Relaxed structures: TaW3Cu2

In TaW3Cu2, every Cu atom was replaced by Ni, Ir or Pt. Each began in the structure of TaW3Cu2, and the atoms and the lattice relaxed within its symmetry.

TaW3Cu2 (Cmmm), relaxed in optPBE-vdW (VASP):
{"group": "Cmmm", "cell": {"a": 3.272, "b": 4.321, "c": 13.068}, "sites": [["Cu", "4l", 0, 0.5, 0.1666], ["Ta", "2a", 0, 0, 0], ["W", "2c", 0, 0.5, 0.5], ["W", "4k", 0, 0, 0.3277]]}

TaW3Cu2 (Cmmm), relaxed in LDA (VASP):
{"group": "Cmmm", "cell": {"a": 3.226, "b": 4.205, "c": 12.728}, "sites": [["Cu", "4l", 0, 0.5, 0.1656], ["Ta", "2a", 0, 0, 0], ["W", "2c", 0, 0.5, 0.5], ["W", "4k", 0, 0, 0.3253]]}

TaW3Cu2 (Cmmm), relaxed in r2SCAN+rVV10 (our DFT code):
{"group": "Cmmm", "cell": {"a": 3.252, "b": 4.259, "c": 12.811}, "sites": [["Cu", "4l", 0, 0.5, 0.1657], ["Ta", "2a", 0, 0, 0], ["W", "2c", 0, 0.5, 0.5], ["W", "4k", 0, 0, 0.3255]]}

TaW3Ni2 (Cmmm), relaxed in PBEsol (our DFT code):
{"group": "Cmmm", "cell": {"a": 3.333, "b": 4.194, "c": 12.206}, "sites": [["Ni", "4l", 0, 0.5, 0.1619], ["Ta", "2a", 0, 0, 0], ["W", "2c", 0, 0.5, 0.5], ["W", "4k", 0, 0, 0.3166]]}

TaW3Ni2 (Cmmm), relaxed in optPBE-vdW (VASP):
{"group": "Cmmm", "cell": {"a": 3.363, "b": 4.268, "c": 12.389}, "sites": [["Ni", "4l", 0, 0.5, 0.1621], ["Ta", "2a", 0, 0, 0], ["W", "2c", 0, 0.5, 0.5], ["W", "4k", 0, 0, 0.3178]]}

TaW3Ni2 (Cmmm), relaxed in LDA (VASP):
{"group": "Cmmm", "cell": {"a": 3.313, "b": 4.16, "c": 12.116}, "sites": [["Ni", "4l", 0, 0.5, 0.1617], ["Ta", "2a", 0, 0, 0], ["W", "2c", 0, 0.5, 0.5], ["W", "4k", 0, 0, 0.316]]}

TaW3Ni2 (Cmmm), relaxed in r2SCAN+rVV10 (our DFT code):
{"group": "Cmmm", "cell": {"a": 3.327, "b": 4.211, "c": 12.227}, "sites": [["Ni", "4l", 0, 0.5, 0.1616], ["Ta", "2a", 0, 0, 0], ["W", "2c", 0, 0.5, 0.5], ["W", "4k", 0, 0, 0.3165]]}

TaW3Ir2 (started in Cmmm), unstable to distortion according to a learned potential, relaxed in PBEsol (our DFT code) (doubtful: it relaxed to a cell whose proportions differ from the given one's by over 8%):
{"group": "P4/mmm", "cell": {"a": 2.76, "c": 12.179}, "sites": [["Ir", "2h", 0.5, 0.5, 0.1676], ["Ta", "1a", 0, 0, 0], ["W", "1d", 0.5, 0.5, 0.5], ["W", "2g", 0, 0, 0.3198]]}

TaW3Ir2 (Cmmm), unstable to distortion according to a learned potential, relaxed in optPBE-vdW (VASP):
{"group": "Cmmm", "cell": {"a": 3.955, "b": 3.956, "c": 12.326}, "sites": [["Ir", "4l", 0, 0.5, 0.1675], ["Ta", "2a", 0, 0, 0], ["W", "2c", 0, 0.5, 0.5], ["W", "4k", 0, 0, 0.3203]]}

TaW3Ir2 (started in Cmmm), unstable to distortion according to a learned potential, relaxed in LDA (VASP):
{"group": "P4/mmm", "cell": {"a": 2.747, "c": 12.131}, "sites": [["Ir", "2h", 0.5, 0.5, 0.1681], ["Ta", "1a", 0, 0, 0], ["W", "1d", 0.5, 0.5, 0.5], ["W", "2g", 0, 0, 0.3203]]}

TaW3Ir2 (started in Cmmm), unstable to distortion according to a learned potential, relaxed in r2SCAN+rVV10 (our DFT code):
{"group": "P4/mmm", "cell": {"a": 2.763, "c": 12.211}, "sites": [["Ir", "2h", 0.5, 0.5, 0.1672], ["Ta", "1a", 0, 0, 0], ["W", "1d", 0.5, 0.5, 0.5], ["W", "2g", 0, 0, 0.3194]]}

TaW3Pt2 (Cmmm), unstable to distortion according to a learned potential, relaxed in PBEsol (our DFT code) (doubtful: two programs disagree under PBEsol):
{"group": "Cmmm", "cell": {"a": 3.549, "b": 4.129, "c": 12.804}, "sites": [["Pt", "4l", 0, 0.5, 0.1665], ["Ta", "2a", 0, 0, 0], ["W", "2c", 0, 0.5, 0.5], ["W", "4k", 0, 0, 0.3279]]}

TaW3Pt2 (Cmmm), unstable to distortion according to a learned potential, relaxed in optPBE-vdW (VASP):
{"group": "Cmmm", "cell": {"a": 3.564, "b": 4.222, "c": 12.986}, "sites": [["Pt", "4l", 0, 0.5, 0.1664], ["Ta", "2a", 0, 0, 0], ["W", "2c", 0, 0.5, 0.5], ["W", "4k", 0, 0, 0.329]]}

TaW3Pt2 (Cmmm), unstable to distortion according to a learned potential, relaxed in LDA (VASP):
{"group": "Cmmm", "cell": {"a": 3.529, "b": 4.1, "c": 12.76}, "sites": [["Pt", "4l", 0, 0.5, 0.1668], ["Ta", "2a", 0, 0, 0], ["W", "2c", 0, 0.5, 0.5], ["W", "4k", 0, 0, 0.3281]]}

TaW3Pt2 (Cmmm), unstable to distortion according to a learned potential, relaxed in r2SCAN+rVV10 (our DFT code):
{"group": "Cmmm", "cell": {"a": 3.506, "b": 4.179, "c": 12.875}, "sites": [["Pt", "4l", 0, 0.5, 0.1662], ["Ta", "2a", 0, 0, 0], ["W", "2c", 0, 0.5, 0.5], ["W", "4k", 0, 0, 0.3284]]}

TaW3Pt2 (Cmmm), unstable to distortion according to a learned potential, relaxed in HSE06 (our DFT code):
{"group": "Cmmm", "cell": {"a": 3.473, "b": 4.214, "c": 12.914}, "sites": [["Pt", "4l", 0, 0.5, 0.1668], ["Ta", "2a", 0, 0, 0], ["W", "2c", 0, 0.5, 0.5], ["W", "4k", 0, 0, 0.3289]]}

TaW3Ir2 (Cmmm), held on the lattice of TaW3Cu2, relaxed in r2SCAN (our DFT code):
{"group": "Cmmm", "cell": {"a": 3.256, "b": 4.273, "c": 12.872}, "sites": [["Ir", "4l", 0, 0.5, 0.1646], ["Ta", "2a", 0, 0, 0], ["W", "2c", 0, 0.5, 0.5], ["W", "4k", 0, 0, 0.3265]]}

TaW3Ir2 (Cmmm), held on the lattice of TaW3Cu2, relaxed in PBEsol (our DFT code):
{"group": "Cmmm", "cell": {"a": 3.247, "b": 4.244, "c": 12.81}, "sites": [["Ir", "4l", 0, 0.5, 0.1649], ["Ta", "2a", 0, 0, 0], ["W", "2c", 0, 0.5, 0.5], ["W", "4k", 0, 0, 0.3264]]}

TaW3Ir2 (Cmmm), held on the lattice of TaW3Cu2, relaxed in optPBE-vdW (VASP):
{"group": "Cmmm", "cell": {"a": 3.272, "b": 4.321, "c": 13.068}, "sites": [["Ir", "4l", 0, 0.5, 0.1649], ["Ta", "2a", 0, 0, 0], ["W", "2c", 0, 0.5, 0.5], ["W", "4k", 0, 0, 0.3274]]}

TaW3Ir2 (Cmmm), held on the lattice of TaW3Cu2, relaxed in LDA (VASP):
{"group": "Cmmm", "cell": {"a": 3.226, "b": 4.205, "c": 12.729}, "sites": [["Ir", "4l", 0, 0.5, 0.1652], ["Ta", "2a", 0, 0, 0], ["W", "2c", 0, 0.5, 0.5], ["W", "4k", 0, 0, 0.3269]]}

TaW3Ir2 (Cmmm), held on the lattice of TaW3Cu2, relaxed in r2SCAN+rVV10 (our DFT code):
{"group": "Cmmm", "cell": {"a": 3.252, "b": 4.259, "c": 12.811}, "sites": [["Ir", "4l", 0, 0.5, 0.1646], ["Ta", "2a", 0, 0, 0], ["W", "2c", 0, 0.5, 0.5], ["W", "4k", 0, 0, 0.3264]]}
